Relaxed structures: LaOBiS2

In LaOBiS2, every La atom was replaced by Sc, Y or Lu. Each began in the structure of LaOBiS2, and the atoms and the lattice relaxed within its symmetry.

LaOBiS2 (P4/nmm), relaxed in PBE+D3(BJ)-ATM (our DFT code):
{"group": "P4/nmm", "origin": 2, "cell": {"a": 4.025, "c": 13.953}, "sites": [["Bi", "2c", 0.25, 0.25, 0.871], ["La", "2c", 0.25, 0.25, 0.41], ["O", "2b", 0.25, 0.75, 0.5], ["S", "2c", 0.25, 0.25, 0.1069], ["S", "2c", 0.25, 0.25, 0.6916]]}

ScOBiS2 (P4/nmm), unstable to distortion according to a learned potential, relaxed in PBE+D3(BJ)-ATM (our DFT code):
{"group": "P4/nmm", "origin": 2, "cell": {"a": 3.774, "c": 13.949}, "sites": [["Bi", "2c", 0.25, 0.25, 0.8567], ["O", "2b", 0.25, 0.75, 0.5], ["S", "2c", 0.25, 0.25, 0.0968], ["S", "2c", 0.25, 0.25, 0.6747], ["Sc", "2c", 0.25, 0.25, 0.4301]]}

ScOBiS2 (P4/nmm), unstable to distortion according to a learned potential, relaxed in r2SCAN+D3(BJ) (our DFT code):
{"group": "P4/nmm", "origin": 2, "cell": {"a": 3.777, "c": 13.943}, "sites": [["Bi", "2c", 0.25, 0.25, 0.8559], ["O", "2b", 0.25, 0.75, 0.5], ["S", "2c", 0.25, 0.25, 0.1009], ["S", "2c", 0.25, 0.25, 0.6749], ["Sc", "2c", 0.25, 0.25, 0.4309]]}

YOBiS2 (P4/nmm), relaxed in PBE+D3(BJ)-ATM (our DFT code):
{"group": "P4/nmm", "origin": 2, "cell": {"a": 3.9, "c": 13.915}, "sites": [["Bi", "2c", 0.25, 0.25, 0.8648], ["O", "2b", 0.25, 0.75, 0.5], ["S", "2c", 0.25, 0.25, 0.1036], ["S", "2c", 0.25, 0.25, 0.6836], ["Y", "2c", 0.25, 0.25, 0.4198]]}

YOBiS2 (P4/nmm), relaxed in r2SCAN+D3(BJ) (our DFT code):
{"group": "P4/nmm", "origin": 2, "cell": {"a": 3.9, "c": 13.929}, "sites": [["Bi", "2c", 0.25, 0.25, 0.8635], ["O", "2b", 0.25, 0.75, 0.5], ["S", "2c", 0.25, 0.25, 0.1069], ["S", "2c", 0.25, 0.25, 0.6837], ["Y", "2c", 0.25, 0.25, 0.4204]]}

LuOBiS2 (P4/nmm), relaxed in PBE+D3(BJ)-ATM (our DFT code):
{"group": "P4/nmm", "origin": 2, "cell": {"a": 3.861, "c": 13.928}, "sites": [["Bi", "2c", 0.25, 0.25, 0.8628], ["Lu", "2c", 0.25, 0.25, 0.4219], ["O", "2b", 0.25, 0.75, 0.5], ["S", "2c", 0.25, 0.25, 0.1018], ["S", "2c", 0.25, 0.25, 0.6813]]}

LuOBiS2 (P4/nmm), held on the lattice of LaOBiS2, relaxed in PBE+D3(BJ) (VASP):
{"group": "P4/nmm", "origin": 2, "cell": {"a": 4.019, "c": 13.904}, "sites": [["Bi", "2c", 0.25, 0.25, 0.8625], ["Lu", "2c", 0.25, 0.25, 0.4256], ["O", "2b", 0.25, 0.75, 0.5], ["S", "2c", 0.25, 0.25, 0.1092], ["S", "2c", 0.25, 0.25, 0.6805]]}

LuOBiS2 (P4/nmm), held on the lattice of LaOBiS2, relaxed in PBE+D3(BJ)-ATM (our DFT code):
{"group": "P4/nmm", "origin": 2, "cell": {"a": 4.025, "c": 13.954}, "sites": [["Bi", "2c", 0.25, 0.25, 0.8617], ["Lu", "2c", 0.25, 0.25, 0.4266], ["O", "2b", 0.25, 0.75, 0.5], ["S", "2c", 0.25, 0.25, 0.1093], ["S", "2c", 0.25, 0.25, 0.68]]}

LuOBiS2 (P4/nmm), held on the lattice of LaOBiS2, relaxed in r2SCAN+D3(BJ) (our DFT code):
{"group": "P4/nmm", "origin": 2, "cell": {"a": 4.028, "c": 13.982}, "sites": [["Bi", "2c", 0.25, 0.25, 0.8586], ["Lu", "2c", 0.25, 0.25, 0.4283], ["O", "2b", 0.25, 0.75, 0.5], ["S", "2c", 0.25, 0.25, 0.1145], ["S", "2c", 0.25, 0.25, 0.6787]]}
